Relaxed structures: GeSi3O8

In GeSi3O8, every Ge atom was replaced by Ti, Zr, Sn or Hf. Each began in the structure of GeSi3O8, and the atoms and the lattice relaxed within its symmetry.

TiSi3O8 (P2/m), relaxed in PBEsol (VASP):
{"group": "P2/m", "cell": {"a": 4.294, "b": 2.734, "c": 8.665, "beta": 90.07}, "sites": [["O", "2m", 0.2835, 0, 0.8921], ["O", "2m", 0.31, 0, 0.4058], ["O", "2n", 0.1882, 0.5, 0.1693], ["O", "2n", 0.1937, 0.5, 0.6442], ["Si", "1h", 0.5, 0.5, 0.5], ["Si", "2m", 0.0031, 0, 0.2624], ["Ti", "1e", 0.5, 0.5, 0]]}

ZrSi3O8 (P2/m), relaxed in PBEsol (VASP):
{"group": "P2/m", "cell": {"a": 4.34, "b": 2.815, "c": 8.865, "beta": 90.14}, "sites": [["O", "2m", 0.268, 0, 0.8812], ["O", "2m", 0.3113, 0, 0.4082], ["O", "2n", 0.187, 0.5, 0.1813], ["O", "2n", 0.1942, 0.5, 0.6378], ["Si", "1h", 0.5, 0.5, 0.5], ["Si", "2m", 0.0037, 0, 0.2717], ["Zr", "1e", 0.5, 0.5, 0]]}

HfSi3O8 (P2/m), relaxed in PBEsol (VASP):
{"group": "P2/m", "cell": {"a": 4.332, "b": 2.812, "c": 8.807, "beta": 90.17}, "sites": [["Hf", "1e", 0.5, 0.5, 0], ["O", "2m", 0.2703, 0, 0.8832], ["O", "2m", 0.3111, 0, 0.4075], ["O", "2n", 0.187, 0.5, 0.1788], ["O", "2n", 0.1942, 0.5, 0.6389], ["Si", "1h", 0.5, 0.5, 0.5], ["Si", "2m", 0.0031, 0, 0.2699]]}

SnSi3O8 (P2/m), held on the lattice of GeSi3O8, relaxed in PBEsol (VASP):
{"group": "P2/m", "cell": {"a": 4.248, "b": 2.734, "c": 8.518, "beta": 90.27}, "sites": [["O", "2m", 0.2658, 0, 0.8845], ["O", "2m", 0.3105, 0, 0.4066], ["O", "2n", 0.189, 0.5, 0.1772], ["O", "2n", 0.1938, 0.5, 0.6396], ["Si", "1h", 0.5, 0.5, 0.5], ["Si", "2m", 0.0036, 0, 0.2685], ["Sn", "1e", 0.5, 0.5, 0]]}
